Computed properties of C4H12F4O2Se2Sn2 (P-1)

C4H12F4O2Se2Sn2 was derived from C4H12F4O2S2Sn2 (P-1) by replacing S by Se.

Method
The geometry is from HSE06+D3 (VASP, 520 eV cutoff) under symmetry constraints. Single-point runs followed with r2SCAN+D3(BJ)+SOC (our DFT code). Values from r2SCAN+D3(BJ) (our DFT code) follow a separate relaxation.

Computing times, on virtual CPUs of a shared AMD EPYC server
Method | k-points | One run
HSE06+D3 (VASP) | 3×2×2 | not given
r2SCAN+D3(BJ) (our DFT code) | 4×3×3 | 72 s on 1 CPU
r2SCAN+D3(BJ)+SOC (our DFT code) | 4×3×3 | 88 s on 2 CPUs
DD-r2SCANH (our DFT code) | 2×2×2 | 98 s on 1 CPU
One run is the wall time to compute the 26-atom cell from scratch, at fixed geometry with those k-points, plus any analysis of its bands, orbitals and charges, which differs between methods. One run of DD-r2SCANH (our DFT code) leaves out the run for its permittivity. Semilocal runs correct the energies, forces and stresses of HSE06+D3 (VASP) for a coarse k-mesh, and a single run's time leaves them out.

The formation energy's elemental references include diamond-cubic C. HSE06+D3 (VASP): In tests on layered crystals, this functional mostly had a layer's own lattice within 1%, but put the layers 2 to 3% too far apart. The HSE06+D3 k-mesh is coarse, which can put its gap about 0.05 eV off.

Structure
Triclinic, P-1 (No. 2), with a = 5.864 Å, b = 7.621 Å, c = 7.945 Å, α = 73.8°, β = 73.1°, γ = 74.7°
H 2i (0.232, 0.593, 0.652), 2i (0.217, 0.420, 0.861), 2i (0.831, 0.338, 0.136), 2i (0.141, 0.289, 0.490), 2i (0.427, 0.277, 0.538), 2i (0.412, 0.144, 0.386)
C 2i (0.737, 0.446, 0.212), 2i (0.337, 0.271, 0.438)
O 2i (0.279, 0.660, 0.335)
F 2i (0.556, 0.163, 0.032), 2i (0.060, 0.161, 0.907)
Se 2i (0.395, 0.474, 0.234)
Sn 2i (0.183, 0.947, 0.166)

Properties
Method | Band gap (eV) | Formation energy (eV/atom) | Volume per atom (Å³) | Harmonic-mean hole mass (m_e)
HSE06+D3 | 4.75 | n/a | 12.30 | n/a
r2SCAN+D3(BJ) | 4.02 | −0.750 | 11.77 | 2.31
r2SCAN+D3(BJ)+SOC | 4.06 | n/a | n/a | n/a

In HSE06+D3 the gap is indirect; the valence edge is mainly Sn s and F p. Local-orbital LDA in the program SIESTA disagrees on the volume per atom, giving 10.48 Å³. The hybrid DD-r2SCANH in our DFT code disagrees on the band gap, giving 6.46 eV.

Stability
At 0 K, rVV10 in our DFT code finds no imaginary vibration at the zone centre.